Computed properties of TiWPtAl5 (Pmm2)

This crystal was modelled from TiMoPtAl5 (Pmm2; itself made from TiMoAl6 by substitution) by replacing Mo by W.

Method
We optimised the atoms and lattice with plane-wave r2SCAN in our DFT code, keeping the symmetry. For comparison we relaxed it with the hybrid HSE06 (our DFT code) and PBEsol (our DFT code).

Computing times, on virtual CPUs of a shared AMD EPYC server
Method | k-points | One run
r2SCAN (our DFT code) | 9×10×4 | 71 s on 1 CPU
PBEsol (our DFT code) | 9×10×4 | 45 s on 1 CPU
mBEEF (VASP) | 9×10×4 | not given
r2SCAN+rVV10 (our DFT code) | 9×10×4 | 45 s on 1 CPU
HSE06 (our DFT code) | 7×8×3 | 78 s on 2 CPUs
HISS (our DFT code) | 7×8×3 | 86 s on 2 CPUs
One run is the wall time to compute the 8-atom cell from scratch, at fixed geometry with those k-points, plus any analysis of its bands, orbitals and charges, which differs between methods.

The resistivity is only the part that phonons cause in a perfect, ordered crystal, by the Boltzmann equation with harmonic phonons and no thermal expansion. In tests, half of 74 compounds measured 1.1 to 2 times r2SCAN's value, or 1.2 to 2.1 times PBEsol's, in part from their defects. A quarter measured more, carbides often several times as much, and a few about a third less than was computed. Spin-orbit coupling is left out, and can matter with Pt or W: in tests with Ta, W, Re, Ir and Pt, leaving it out put the resistivity 4 to 36% low. The mean over directions is the inverse of the mean conductivity, and is near a polycrystal's value. HSE06 tends to make a metal's bands too wide and its moments too large, so a GGA is often nearer to measurement.

Structure
The crystal is orthorhombic (Pmm2). Its primitive cell in POSCAR format:
TiWPtAl5
1.0
3.8393 0 0
0 3.691 0
0 0 8.5262
Al Ti W Pt
5 1 1 1
Direct
0.5 0.5 0.9803
0 0 0.5174
0 0.5 0.2487
0.5 0 0.2487
0 0.5 0.7563
0.5 0.5 0.4972
0 0 0.0089
0.5 0 0.7426

Stability
At 0 K, r2SCAN finds no imaginary vibration in a supercell of 256 atoms.

Properties
Method | Formation energy (eV/atom) | Volume per atom (Å³) | Resistivity from phonons at 300 K (mean over directions), in μΩ cm | Bulk modulus (GPa)
r2SCAN | −0.450 | 15.10 | 53.4 | n/a
HSE06 | −0.464 | 15.08 | n/a | n/a
PBEsol | −0.415 | 15.00 | 56.7 | 150

It has no band gap in r2SCAN. It has none in HSE06 or HISS either. The force field EAM has no result, as it relaxes the crystal to another structure.